Ru4AuGa5 (P4/mmm)

The starting structure is a calculated one from the Alexandria database (agm003639377).

How was it computed?
The geometry is from r2SCAN (our DFT code, 500 eV cutoff) under symmetry constraints. Single-point runs followed with the hybrid HSE06 (our DFT code). Values from PBEsol (our DFT code) and the machine-learned potential PET-MAD-S 1.6 follow a separate relaxation.

Computing times, on virtual CPUs of a shared AMD EPYC server
Method | k-points | One run
r2SCAN (our DFT code) | 10×10×2 | 58 s on 1 CPU
r2SCAN (VASP) | 10×10×2 | not given
PBEsol (our DFT code) | 10×10×2 | 30 s on 1 CPU
r2SCAN+SOC (our DFT code) | 10×10×2 | 66 s on 2 CPUs
HSE06 (our DFT code) | 10×10×2 | 82 s on 6 CPUs
HISS (our DFT code) | 10×10×2 | 48 s on 6 CPUs
PET-MAD-S 1.6 | n/a | under 1 s on 1 CPU
One run is the wall time to compute the 10-atom cell from scratch, at fixed geometry with those k-points, plus any analysis of its bands, orbitals and charges, which differs between methods.

HSE06 tends to make a metal's bands too wide and its moments too large, so a GGA is often nearer to measurement. The density of states is a broadened average over interpolated bands, and can be 20% or more from the value at the Fermi level itself.

Where are the atoms?
The crystal is tetragonal (P4/mmm). Its primitive cell in fractional coordinates:
a, b, c = 3.064, 3.064, 14.97 Å; α, β, γ = 90°, 90°, 90°
Ga 0.5 0.5 0.5
Ga 0.5 0.5 0.117
Ga 0.5 0.5 0.883
Ga 0.5 0.5 0.3058
Ga 0.5 0.5 0.6942
Ru 0 0 0.2015
Ru 0 0 0.7985
Ru 0 0 0.401
Ru 0 0 0.599
Au 0 0 0

What does the calculation predict?
Property | r2SCAN | HSE06 | PBEsol | PET-MAD-S 1.6
Formation energy (eV/atom) | −0.290 | n/a | −0.282 | −0.312
Volume per atom (Å³) | 14.06 | n/a | 13.90 | 14.01
Bulk modulus (GPa) | n/a | n/a | 200 | 167
Density of states at E_F (states/eV per atom) | 0.52 | 0.29 | 0.57 | n/a
Shear modulus (GPa) | n/a | n/a | 67 | 65
Debye temperature from elasticity (K) | n/a | n/a | 339 | 334
Highest phonon at Γ (cm⁻¹) | n/a | n/a | 238 | 235

It has no band gap in r2SCAN, and the states at the Fermi level are mainly Ru d. It has none in HSE06 or HISS either.

What is known of its stability?
At 0 K, PBEsol finds no imaginary vibration at the zone centre.